Relaxed structures: Pb6SSeTe4

Biaxial strain was applied to Pb6SSeTe4 in the (100) plane. Positive strain is tensile. Indices refer to the conventional cell of the ordered crystal (Cm). The atoms and the rest of the lattice relaxed, so that the only stress is the imposed one.

Pb6SSeTe4 (Cm), relaxed in HSE06 (our DFT code):
{"group": "Cm", "cell": {"a": 19.655, "b": 4.498, "c": 9.093, "beta": 103.6}, "sites": [["Pb", "2a", 0.1593, 0, 0.5788], ["Pb", "2a", 0.1726, 0, 0.088], ["Pb", "2a", 0.3346, 0.5, 0.9198], ["Pb", "2a", 0.3426, 0.5, 0.4034], ["Pb", "2a", 0.4972, 0, 0.7139], ["Pb", "2a", 0.498, 0, 0.2466], ["S", "2a", 0.4963, 0.5, 0.5111], ["Se", "2a", 0.3362, 0, 0.1784], ["Te", "2a", 0.0023, 0, 0.0079], ["Te", "2a", 0.1647, 0.5, 0.839], ["Te", "2a", 0.1679, 0.5, 0.3405], ["Te", "2a", 0.3284, 0, 0.6725]]}

Pb6SSeTe4 (Cm), relaxed in PBEsol (VASP):
{"group": "Cm", "cell": {"a": 19.411, "b": 4.456, "c": 8.901, "beta": 103.26}, "sites": [["Pb", "2a", 0.1559, 0, 0.5778], ["Pb", "2a", 0.1728, 0, 0.0877], ["Pb", "2a", 0.3354, 0.5, 0.9288], ["Pb", "2a", 0.3412, 0.5, 0.4106], ["Pb", "2a", 0.4968, 0, 0.726], ["Pb", "2a", 0.4971, 0, 0.2607], ["S", "2a", 0.4975, 0.5, 0.4999], ["Se", "2a", 0.3369, 0, 0.171], ["Te", "2a", 0.0034, 0, 0.0014], ["Te", "2a", 0.1658, 0.5, 0.8338], ["Te", "2a", 0.1687, 0.5, 0.3357], ["Te", "2a", 0.3284, 0, 0.6666]]}

Pb6SSeTe4 (Cm), relaxed in r2SCAN (our DFT code):
{"group": "Cm", "cell": {"a": 19.689, "b": 4.51, "c": 9.108, "beta": 103.5}, "sites": [["Pb", "2a", 0.1586, 0, 0.5786], ["Pb", "2a", 0.1724, 0, 0.088], ["Pb", "2a", 0.3345, 0.5, 0.9198], ["Pb", "2a", 0.3423, 0.5, 0.4029], ["Pb", "2a", 0.4971, 0, 0.7137], ["Pb", "2a", 0.4977, 0, 0.2473], ["S", "2a", 0.4967, 0.5, 0.5107], ["Se", "2a", 0.3364, 0, 0.1787], ["Te", "2a", 0.0024, 0, 0.0082], ["Te", "2a", 0.1649, 0.5, 0.839], ["Te", "2a", 0.1682, 0.5, 0.3406], ["Te", "2a", 0.3288, 0, 0.6725]]}

Pb6SSeTe4 (Cm), relaxed in r2SCAN+rVV10 (our DFT code):
{"group": "Cm", "cell": {"a": 19.545, "b": 4.486, "c": 8.989, "beta": 103.3}, "sites": [["Pb", "2a", 0.1571, 0, 0.5786], ["Pb", "2a", 0.1725, 0, 0.0882], ["Pb", "2a", 0.3349, 0.5, 0.9252], ["Pb", "2a", 0.3416, 0.5, 0.4075], ["Pb", "2a", 0.4969, 0, 0.7194], ["Pb", "2a", 0.4973, 0, 0.2533], ["S", "2a", 0.4973, 0.5, 0.5057], ["Se", "2a", 0.3367, 0, 0.1741], ["Te", "2a", 0.0029, 0, 0.0049], ["Te", "2a", 0.1655, 0.5, 0.8362], ["Te", "2a", 0.1686, 0.5, 0.338], ["Te", "2a", 0.3288, 0, 0.669]]}

Pb6SSeTe4 (Cm), -1% biaxial strain in the (100) plane, relaxed in HSE06 (our DFT code):
{"group": "Cm", "cell": {"a": 19.651, "b": 4.454, "c": 8.999, "beta": 103.21}, "sites": [["Pb", "2a", 0.003, 0.5, 0.7481], ["Pb", "2a", 0.0032, 0.5, 0.2817], ["Pb", "2a", 0.1588, 0, 0.5935], ["Pb", "2a", 0.1653, 0, 0.0761], ["Pb", "2a", 0.3285, 0.5, 0.9124], ["Pb", "2a", 0.3428, 0.5, 0.4214], ["S", "2a", 0.0024, 0, 0.4925], ["Se", "2a", 0.1628, 0.5, 0.8252], ["Te", "2a", 0.1708, 0.5, 0.3305], ["Te", "2a", 0.3311, 0, 0.6614], ["Te", "2a", 0.3342, 0, 0.1633], ["Te", "2a", 0.4969, 0.5, 0.9941]]}

Pb6SSeTe4 (Cm), -1% biaxial strain in the (100) plane, relaxed in PBEsol (VASP):
{"group": "Cm", "cell": {"a": 19.429, "b": 4.412, "c": 8.813, "beta": 103.14}, "sites": [["Pb", "2a", 0.1552, 0, 0.5774], ["Pb", "2a", 0.173, 0, 0.0872], ["Pb", "2a", 0.3357, 0.5, 0.9295], ["Pb", "2a", 0.3408, 0.5, 0.4107], ["Pb", "2a", 0.4967, 0, 0.7282], ["Pb", "2a", 0.4971, 0, 0.2636], ["S", "2a", 0.4974, 0.5, 0.4983], ["Se", "2a", 0.3371, 0, 0.1703], ["Te", "2a", 0.0037, 0, 0.0009], ["Te", "2a", 0.1661, 0.5, 0.833], ["Te", "2a", 0.1689, 0.5, 0.3351], ["Te", "2a", 0.3282, 0, 0.6658]]}

Pb6SSeTe4 (Cm), -1% biaxial strain in the (100) plane, relaxed in r2SCAN (our DFT code):
{"group": "Cm", "cell": {"a": 19.695, "b": 4.464, "c": 9.017, "beta": 103.18}, "sites": [["Pb", "2a", 0.0032, 0.5, 0.7476], ["Pb", "2a", 0.0033, 0.5, 0.2817], ["Pb", "2a", 0.1589, 0, 0.5938], ["Pb", "2a", 0.1654, 0, 0.076], ["Pb", "2a", 0.3285, 0.5, 0.9124], ["Pb", "2a", 0.3432, 0.5, 0.4215], ["S", "2a", 0.0023, 0, 0.4926], ["Se", "2a", 0.1627, 0.5, 0.8252], ["Te", "2a", 0.1705, 0.5, 0.3306], ["Te", "2a", 0.331, 0, 0.6614], ["Te", "2a", 0.334, 0, 0.1633], ["Te", "2a", 0.497, 0.5, 0.9938]]}

Pb6SSeTe4 (Cm), -1% biaxial strain in the (100) plane, relaxed in r2SCAN+rVV10 (our DFT code):
{"group": "Cm", "cell": {"a": 19.56, "b": 4.441, "c": 8.899, "beta": 103.16}, "sites": [["Pb", "2a", 0.156, 0, 0.5776], ["Pb", "2a", 0.1723, 0, 0.0871], ["Pb", "2a", 0.3354, 0.5, 0.9288], ["Pb", "2a", 0.3409, 0.5, 0.4103], ["Pb", "2a", 0.4969, 0, 0.2616], ["Pb", "2a", 0.4969, 0, 0.7272], ["S", "2a", 0.4975, 0.5, 0.4998], ["Se", "2a", 0.3371, 0, 0.171], ["Te", "2a", 0.0033, 0, 0.0018], ["Te", "2a", 0.1661, 0.5, 0.8333], ["Te", "2a", 0.1687, 0.5, 0.3352], ["Te", "2a", 0.329, 0, 0.6664]]}

Pb6SSeTe4 (Cm), -2% biaxial strain in the (100) plane, relaxed in HSE06 (our DFT code):
{"group": "Cm", "cell": {"a": 19.776, "b": 4.409, "c": 8.908, "beta": 103.09}, "sites": [["Pb", "2a", 0.151, 0, 0.5745], ["Pb", "2a", 0.1677, 0, 0.0839], ["Pb", "2a", 0.3342, 0.5, 0.9286], ["Pb", "2a", 0.3369, 0.5, 0.4097], ["Pb", "2a", 0.4941, 0, 0.2639], ["Pb", "2a", 0.4958, 0, 0.7305], ["S", "2a", 0.0005, 0, 0.4986], ["Se", "2a", 0.3403, 0, 0.1718], ["Te", "2a", 0.0049, 0, 0.0014], ["Te", "2a", 0.1698, 0.5, 0.8329], ["Te", "2a", 0.172, 0.5, 0.3363], ["Te", "2a", 0.3329, 0, 0.6678]]}

Pb6SSeTe4 (Cm), -2% biaxial strain in the (100) plane, relaxed in PBEsol (VASP):
{"group": "Cm", "cell": {"a": 19.444, "b": 4.367, "c": 8.724, "beta": 102.99}, "sites": [["Pb", "2a", 0.154, 0, 0.5768], ["Pb", "2a", 0.1733, 0, 0.087], ["Pb", "2a", 0.3359, 0.5, 0.9298], ["Pb", "2a", 0.3405, 0.5, 0.4107], ["Pb", "2a", 0.4963, 0, 0.729], ["Pb", "2a", 0.4972, 0, 0.2647], ["S", "2a", 0.4974, 0.5, 0.4978], ["Se", "2a", 0.3375, 0, 0.1702], ["Te", "2a", 0.0042, 0, 0.0009], ["Te", "2a", 0.1665, 0.5, 0.8326], ["Te", "2a", 0.1693, 0.5, 0.3351], ["Te", "2a", 0.3281, 0, 0.6654]]}

Pb6SSeTe4 (Cm), -2% biaxial strain in the (100) plane, relaxed in r2SCAN (our DFT code):
{"group": "Cm", "cell": {"a": 19.85, "b": 4.419, "c": 8.926, "beta": 103.04}, "sites": [["Pb", "2a", 0.0043, 0.5, 0.2695], ["Pb", "2a", 0.0064, 0.5, 0.7359], ["Pb", "2a", 0.1636, 0, 0.5906], ["Pb", "2a", 0.1659, 0, 0.0714], ["Pb", "2a", 0.3328, 0.5, 0.9165], ["Pb", "2a", 0.3501, 0.5, 0.4262], ["S", "2a", 0.4995, 0.5, 0.5014], ["Se", "2a", 0.1592, 0.5, 0.8279], ["Te", "2a", 0.1663, 0.5, 0.332], ["Te", "2a", 0.3275, 0, 0.6633], ["Te", "2a", 0.3296, 0, 0.1671], ["Te", "2a", 0.4949, 0.5, 0.9983]]}

Pb6SSeTe4 (Cm), -2% biaxial strain in the (100) plane, relaxed in r2SCAN+rVV10 (our DFT code):
{"group": "Cm", "cell": {"a": 19.581, "b": 4.396, "c": 8.809, "beta": 103.01}, "sites": [["Pb", "2a", 0.1541, 0, 0.5765], ["Pb", "2a", 0.1719, 0, 0.0863], ["Pb", "2a", 0.3355, 0.5, 0.9294], ["Pb", "2a", 0.3398, 0.5, 0.4104], ["Pb", "2a", 0.4964, 0, 0.2641], ["Pb", "2a", 0.4964, 0, 0.7295], ["S", "2a", 0.498, 0.5, 0.4982], ["Se", "2a", 0.3379, 0, 0.1706], ["Te", "2a", 0.004, 0, 0.0012], ["Te", "2a", 0.1671, 0.5, 0.8326], ["Te", "2a", 0.1696, 0.5, 0.3351], ["Te", "2a", 0.3294, 0, 0.666]]}

Pb6SSeTe4 (Cm), -3% biaxial strain in the (100) plane, relaxed in HSE06 (our DFT code):
{"group": "Cm", "cell": {"a": 19.919, "b": 4.364, "c": 8.817, "beta": 102.84}, "sites": [["Pb", "2a", 0.1474, 0, 0.5727], ["Pb", "2a", 0.1658, 0, 0.0827], ["Pb", "2a", 0.334, 0.5, 0.9287], ["Pb", "2a", 0.3356, 0.5, 0.409], ["Pb", "2a", 0.4929, 0, 0.2634], ["Pb", "2a", 0.4951, 0, 0.7301], ["S", "2a", 0.0002, 0, 0.4984], ["Se", "2a", 0.342, 0, 0.1724], ["Te", "2a", 0.0057, 0, 0.002], ["Te", "2a", 0.1723, 0.5, 0.8331], ["Te", "2a", 0.1738, 0.5, 0.3385], ["Te", "2a", 0.3353, 0, 0.6689]]}

Pb6SSeTe4 (Cm), -3% biaxial strain in the (100) plane, relaxed in PBEsol (VASP):
{"group": "Cm", "cell": {"a": 19.477, "b": 4.323, "c": 8.635, "beta": 102.82}, "sites": [["Pb", "2a", 0.1506, 0, 0.5753], ["Pb", "2a", 0.1731, 0, 0.0867], ["Pb", "2a", 0.3361, 0.5, 0.9297], ["Pb", "2a", 0.3393, 0.5, 0.4102], ["Pb", "2a", 0.4953, 0, 0.7292], ["Pb", "2a", 0.4966, 0, 0.2647], ["S", "2a", 0.4972, 0.5, 0.4976], ["Se", "2a", 0.3387, 0, 0.1704], ["Te", "2a", 0.0055, 0, 0.0016], ["Te", "2a", 0.1682, 0.5, 0.8326], ["Te", "2a", 0.1707, 0.5, 0.3365], ["Te", "2a", 0.3286, 0, 0.6654]]}

Pb6SSeTe4 (Cm), -3% biaxial strain in the (100) plane, relaxed in r2SCAN (our DFT code):
{"group": "Cm", "cell": {"a": 20.019, "b": 4.374, "c": 8.835, "beta": 102.8}, "sites": [["Pb", "2a", 0.0049, 0.5, 0.2698], ["Pb", "2a", 0.0076, 0.5, 0.7363], ["Pb", "2a", 0.1648, 0, 0.5915], ["Pb", "2a", 0.1661, 0, 0.0712], ["Pb", "2a", 0.3348, 0.5, 0.9177], ["Pb", "2a", 0.3538, 0.5, 0.428], ["S", "2a", 0.5, 0.5, 0.5017], ["Se", "2a", 0.1575, 0.5, 0.8274], ["Te", "2a", 0.1637, 0.5, 0.3309], ["Te", "2a", 0.3257, 0, 0.6609], ["Te", "2a", 0.3268, 0, 0.1668], ["Te", "2a", 0.4941, 0.5, 0.9977]]}

Pb6SSeTe4 (Cm), -3% biaxial strain in the (100) plane, relaxed in r2SCAN+rVV10 (our DFT code):
{"group": "Cm", "cell": {"a": 19.658, "b": 4.352, "c": 8.719, "beta": 102.79}, "sites": [["Pb", "2a", 0.0046, 0.5, 0.2704], ["Pb", "2a", 0.0047, 0.5, 0.736], ["Pb", "2a", 0.1619, 0, 0.5904], ["Pb", "2a", 0.1647, 0, 0.0707], ["Pb", "2a", 0.3294, 0.5, 0.9147], ["Pb", "2a", 0.3502, 0.5, 0.4256], ["S", "2a", 0.0019, 0, 0.502], ["Se", "2a", 0.1604, 0.5, 0.8288], ["Te", "2a", 0.1688, 0.5, 0.3332], ["Te", "2a", 0.3284, 0, 0.6629], ["Te", "2a", 0.3304, 0, 0.1672], ["Te", "2a", 0.4945, 0.5, 0.998]]}

Pb6SSeTe4 (Cm), -3% biaxial strain in the (100) plane, other dimensions held, relaxed in HSE06 (our DFT code):
{"group": "Cm", "cell": {"a": 19.633, "b": 4.364, "c": 8.817, "beta": 103.22}, "sites": [["Pb", "2a", 0.1528, 0, 0.5758], ["Pb", "2a", 0.1702, 0, 0.0855], ["Pb", "2a", 0.3351, 0.5, 0.9289], ["Pb", "2a", 0.3386, 0.5, 0.41], ["Pb", "2a", 0.4956, 0, 0.2643], ["Pb", "2a", 0.496, 0, 0.7301], ["S", "2a", 0.4989, 0.5, 0.4983], ["Se", "2a", 0.3389, 0, 0.1709], ["Te", "2a", 0.0046, 0, 0.0013], ["Te", "2a", 0.1682, 0.5, 0.8327], ["Te", "2a", 0.1707, 0.5, 0.3358], ["Te", "2a", 0.3305, 0, 0.6665]]}

Pb6SSeTe4 (Cm), -3% biaxial strain in the (100) plane, other dimensions held, relaxed in PBEsol (VASP):
{"group": "Cm", "cell": {"a": 19.381, "b": 4.323, "c": 8.635, "beta": 102.88}, "sites": [["Pb", "2a", 0.1526, 0, 0.5763], ["Pb", "2a", 0.174, 0, 0.0872], ["Pb", "2a", 0.3362, 0.5, 0.9298], ["Pb", "2a", 0.3402, 0.5, 0.4106], ["Pb", "2a", 0.4957, 0, 0.7289], ["Pb", "2a", 0.4974, 0, 0.2649], ["S", "2a", 0.497, 0.5, 0.4976], ["Se", "2a", 0.338, 0, 0.1703], ["Te", "2a", 0.0049, 0, 0.0012], ["Te", "2a", 0.1668, 0.5, 0.8326], ["Te", "2a", 0.1697, 0.5, 0.3356], ["Te", "2a", 0.3275, 0, 0.6651]]}

Pb6SSeTe4 (Cm), -3% biaxial strain in the (100) plane, other dimensions held, relaxed in r2SCAN (our DFT code):
{"group": "Cm", "cell": {"a": 19.659, "b": 4.374, "c": 8.835, "beta": 103.13}, "sites": [["Pb", "2a", 0.004, 0.5, 0.2702], ["Pb", "2a", 0.0044, 0.5, 0.7357], ["Pb", "2a", 0.1613, 0, 0.5899], ["Pb", "2a", 0.1649, 0, 0.0708], ["Pb", "2a", 0.3297, 0.5, 0.9145], ["Pb", "2a", 0.3475, 0.5, 0.4244], ["S", "2a", 0.0013, 0, 0.5019], ["Se", "2a", 0.161, 0.5, 0.8289], ["Te", "2a", 0.1694, 0.5, 0.3334], ["Te", "2a", 0.3292, 0, 0.6642], ["Te", "2a", 0.3318, 0, 0.1674], ["Te", "2a", 0.4955, 0.5, 0.9987]]}

Pb6SSeTe4 (Cm), -3% biaxial strain in the (100) plane, other dimensions held, relaxed in r2SCAN+rVV10 (our DFT code):
{"group": "Cm", "cell": {"a": 19.517, "b": 4.352, "c": 8.719, "beta": 102.94}, "sites": [["Pb", "2a", 0.1534, 0, 0.5763], ["Pb", "2a", 0.1728, 0, 0.0866], ["Pb", "2a", 0.3358, 0.5, 0.9296], ["Pb", "2a", 0.3398, 0.5, 0.4104], ["Pb", "2a", 0.4962, 0, 0.7296], ["Pb", "2a", 0.4968, 0, 0.2646], ["S", "2a", 0.4975, 0.5, 0.4979], ["Se", "2a", 0.3379, 0, 0.1704], ["Te", "2a", 0.0043, 0, 0.0013], ["Te", "2a", 0.167, 0.5, 0.8325], ["Te", "2a", 0.1697, 0.5, 0.3352], ["Te", "2a", 0.3288, 0, 0.6657]]}
